Relaxed structures: In4NAs3

One point defect at a time was put into In4NAs3: In-on-As antisite (site 1 of 2); As vacancy (site 2 of 2); In vacancy (next to 2 N). The perfect cell has 32 atoms. Its lattice was held, and the atoms relaxed.

In4NAs3 (Amm2), relaxed in r2SCAN+D4:
{"group": "Amm2", "cell": {"a": 4.09, "b": 8.255, "c": 11.642}, "sites": [["As", "2b", 0.5, 0, 0.5036], ["As", "4d", 0, 0.2438, 0.7493], ["In", "2a", 0, 0, 0.3715], ["In", "2a", 0, 0, 0.9013], ["In", "4e", 0.5, 0.2207, 0.1117], ["N", "2b", 0.5, 0, 0.0016]]}

A neutral In-on-As antisite (site 1 of 2) in In4NAs3 (Amm2), 32-atom cell, relaxed in r2SCAN:
32
Lattice="0 -8.2796 0 8.2179 4.1398 5.8383 -8.2179 -4.1398 5.8383" pbc="T T T"
In 0 -0.081 0.875
In 0 -3.938 1.32
In 0 -6.332 2.772
As -4.084 -10.285 2.923
As -3.832 -6.273 2.943
As 3.832 -6.273 2.943
As 4.084 -2.006 2.923
As 0 -1.976 2.965
In -6.015 -6.011 4.439
In 6.015 2.268 4.439
In -6.148 -10.644 4.478
In 6.148 -2.365 4.478
In -2.067 -2.325 4.55
In 2.067 -2.325 4.55
In -1.949 -5.9 4.821
In 1.949 -5.9 4.821
As -6.119 -8.312 5.723
N -6.102 -4.215 5.709
N 6.102 -4.215 5.709
As 6.119 -0.032 5.723
As -2.066 -8.316 5.856
As 2.066 -0.036 5.856
N -2.087 -4.05 5.951
N 2.087 -4.05 5.951
In -4.182 -4.124 6.98
In 4.182 -4.124 6.98
In 0 -4.061 7.074
In -4.155 -8.283 7.367
In 0 -0.022 7.372
In 4.155 -0.004 7.367
As 0 -6.158 8.765
As 0 -2.103 8.849

A neutral In-on-As antisite (site 1 of 2) in In4NAs3 (Amm2), 32-atom cell, relaxed in PBEsol:
32
Lattice="0 -8.2556 0 8.1639 4.1278 5.8223 -8.1639 -4.1278 5.8223" pbc="T T T"
In 0 -0.106 0.827
In 0 -3.856 1.341
In 0 -6.323 2.701
As -4.065 -10.237 2.921
As -3.782 -6.276 2.935
As 3.782 -6.276 2.935
As 4.065 -1.981 2.921
As 0 -1.896 2.976
In -5.958 -6.02 4.43
In 5.958 2.236 4.43
In -6.116 -10.633 4.47
In 6.116 -2.378 4.47
In -2.059 -2.313 4.543
In 2.059 -2.313 4.543
In -1.899 -5.871 4.8
In 1.899 -5.871 4.8
As -6.079 -8.312 5.73
N -6.059 -4.225 5.687
N 6.059 -4.225 5.687
As 6.079 -0.057 5.73
As -2.049 -8.28 5.836
As 2.049 -0.025 5.836
N -2.065 -4.03 5.934
N 2.065 -4.03 5.934
In -4.15 -4.115 6.941
In 4.15 -4.115 6.941
In 0 -4.038 7.039
In -4.115 -8.258 7.372
In 0 -0.025 7.37
In 4.115 -0.003 7.372
As 0 -6.125 8.739
As 0 -2.113 8.836

A neutral In-on-As antisite (site 1 of 2) in In4NAs3 (Amm2), 32-atom cell, relaxed in r2SCAN+D4:
32
Lattice="0 -8.2553 0 8.1799 4.1276 5.8208 -8.1799 -4.1276 5.8208" pbc="T T T"
In 0 -0.09 0.866
In 0 -3.921 1.313
In 0 -6.309 2.744
As -4.067 -10.253 2.911
As -3.79 -6.258 2.937
As 3.79 -6.258 2.937
As 4.067 -1.997 2.911
As 0 -1.961 2.951
In -5.973 -5.996 4.422
In 5.973 2.259 4.422
In -6.121 -10.612 4.464
In 6.121 -2.357 4.464
In -2.057 -2.319 4.533
In 2.057 -2.319 4.533
In -1.916 -5.887 4.82
In 1.916 -5.887 4.82
As -6.089 -8.286 5.7
N -6.072 -4.205 5.69
N 6.072 -4.205 5.69
As 6.089 -0.031 5.7
As -2.058 -8.297 5.84
As 2.058 -0.041 5.84
N -2.075 -4.034 5.939
N 2.075 -4.034 5.939
In -4.163 -4.11 6.96
In 4.163 -4.11 6.96
In 0 -4.039 7.059
In -4.139 -8.262 7.348
In 4.139 -0.007 7.348
In 0 -0.025 7.354
As 0 -6.136 8.735
As 0 -2.096 8.832

A neutral As vacancy (site 2 of 2) in In4NAs3 (Amm2), 32-atom cell, relaxed in r2SCAN:
{"group": "Imm2", "cell": {"a": 8.28, "b": 16.436, "c": 11.677}, "sites": [["As", "2a", 0, 0, 0.4989], ["As", "4d", 0, 0.2532, 0.4989], ["As", "8e", 0.2378, 0.3755, 0.7398], ["As", "8e", 0.2413, 0.3768, 0.259], ["In", "4c", 0.2137, 0, 0.1033], ["In", "4c", 0.2232, 0.5, 0.1147], ["In", "4d", 0, 0.1256, 0.3619], ["In", "4d", 0, 0.128, 0.8962], ["In", "4d", 0, 0.3778, 0.9027], ["In", "4d", 0, 0.4021, 0.403], ["In", "8e", 0.2184, 0.2547, 0.1114], ["N", "2a", 0, 0, 0.9933], ["N", "2b", 0, 0.5, 0.0032], ["N", "4d", 0, 0.2539, 0.9997]]}

A neutral As vacancy (site 2 of 2) in In4NAs3 (Amm2), 32-atom cell, relaxed in PBEsol:
{"group": "Imm2", "cell": {"a": 8.256, "b": 16.328, "c": 11.645}, "sites": [["As", "2a", 0, 0, 0.5005], ["As", "4d", 0, 0.2519, 0.4993], ["As", "8e", 0.2364, 0.3759, 0.7387], ["As", "8e", 0.2382, 0.3766, 0.2609], ["In", "4c", 0.2163, 0, 0.0992], ["In", "4c", 0.222, 0.5, 0.1158], ["In", "4d", 0, 0.1245, 0.3597], ["In", "4d", 0, 0.1279, 0.8951], ["In", "4d", 0, 0.3779, 0.9026], ["In", "4d", 0, 0.4031, 0.4086], ["In", "8e", 0.2173, 0.2551, 0.1113], ["N", "2a", 0, 0, 0.991], ["N", "2b", 0, 0.5, 0.0032], ["N", "4d", 0, 0.254, 0.9989]]}

A neutral As vacancy (site 2 of 2) in In4NAs3 (Amm2), 32-atom cell, relaxed in r2SCAN+D4:
{"group": "Imm2", "cell": {"a": 8.255, "b": 16.36, "c": 11.642}, "sites": [["As", "2a", 0, 0, 0.4999], ["As", "4d", 0, 0.2525, 0.4996], ["As", "8e", 0.2376, 0.376, 0.7393], ["As", "8e", 0.2401, 0.3768, 0.2599], ["In", "4c", 0.2168, 0, 0.1], ["In", "4c", 0.2227, 0.5, 0.115], ["In", "4d", 0, 0.1251, 0.3613], ["In", "4d", 0, 0.1279, 0.8957], ["In", "4d", 0, 0.3776, 0.902], ["In", "4d", 0, 0.4021, 0.4057], ["In", "8e", 0.218, 0.2548, 0.1118], ["N", "2a", 0, 0, 0.9921], ["N", "2b", 0, 0.5, 0.0029], ["N", "4d", 0, 0.2539, 0.9994]]}

A neutral In vacancy (next to 2 N) in In4NAs3 (Amm2), 32-atom cell, relaxed in r2SCAN (doubtful: the result may have an error that comes from the set-up or the analysis):
{"group": "Imm2", "cell": {"a": 8.28, "b": 16.436, "c": 11.677}, "sites": [["As", "4c", 0.2198, 0, 0.7551], ["As", "4c", 0.2455, 0.5, 0.7403], ["As", "4d", 0, 0.1254, 0.5011], ["As", "4d", 0, 0.376, 0.4995], ["As", "8e", 0.2364, 0.246, 0.7506], ["In", "2a", 0, 0, 0.3671], ["In", "2b", 0, 0.5, 0.3585], ["In", "2b", 0, 0.5, 0.8953], ["In", "4d", 0, 0.2499, 0.3659], ["In", "4d", 0, 0.2594, 0.9077], ["In", "8e", 0.2168, 0.131, 0.109], ["In", "8e", 0.2171, 0.382, 0.1125], ["N", "4d", 0, 0.1606, 0.0246], ["N", "4d", 0, 0.3822, 0.9996]]}

A neutral In vacancy (next to 2 N) in In4NAs3 (Amm2), 32-atom cell, relaxed in PBEsol (doubtful: the result may have an error that comes from the set-up or the analysis):
{"group": "Imm2", "cell": {"a": 8.256, "b": 16.328, "c": 11.645}, "sites": [["As", "4c", 0.2133, 0, 0.7573], ["As", "4c", 0.2447, 0.5, 0.7406], ["As", "4d", 0, 0.1258, 0.5022], ["As", "4d", 0, 0.3774, 0.4985], ["As", "8e", 0.2351, 0.2459, 0.7504], ["In", "2a", 0, 0, 0.3674], ["In", "2b", 0, 0.5, 0.3527], ["In", "2b", 0, 0.5, 0.8957], ["In", "4d", 0, 0.2503, 0.3652], ["In", "4d", 0, 0.2596, 0.9087], ["In", "8e", 0.2165, 0.3831, 0.1131], ["In", "8e", 0.217, 0.1311, 0.1086], ["N", "4d", 0, 0.1592, 0.0233], ["N", "4d", 0, 0.3825, 0.0002]]}

A neutral In vacancy (next to 2 N) in In4NAs3 (Amm2), 32-atom cell, relaxed in r2SCAN+D4 (doubtful: the result may have an error that comes from the set-up or the analysis):
{"group": "Imm2", "cell": {"a": 8.255, "b": 16.36, "c": 11.642}, "sites": [["As", "4c", 0.2171, 0, 0.7569], ["As", "4c", 0.2448, 0.5, 0.7405], ["As", "4d", 0, 0.1253, 0.5016], ["As", "4d", 0, 0.3762, 0.4991], ["As", "8e", 0.236, 0.2464, 0.7503], ["In", "2a", 0, 0, 0.3667], ["In", "2b", 0, 0.5, 0.3571], ["In", "2b", 0, 0.5, 0.8957], ["In", "4d", 0, 0.2497, 0.3656], ["In", "4d", 0, 0.2595, 0.9077], ["In", "8e", 0.2166, 0.1306, 0.1083], ["In", "8e", 0.2173, 0.3824, 0.1133], ["N", "4d", 0, 0.1595, 0.0231], ["N", "4d", 0, 0.3824, 0.0002]]}
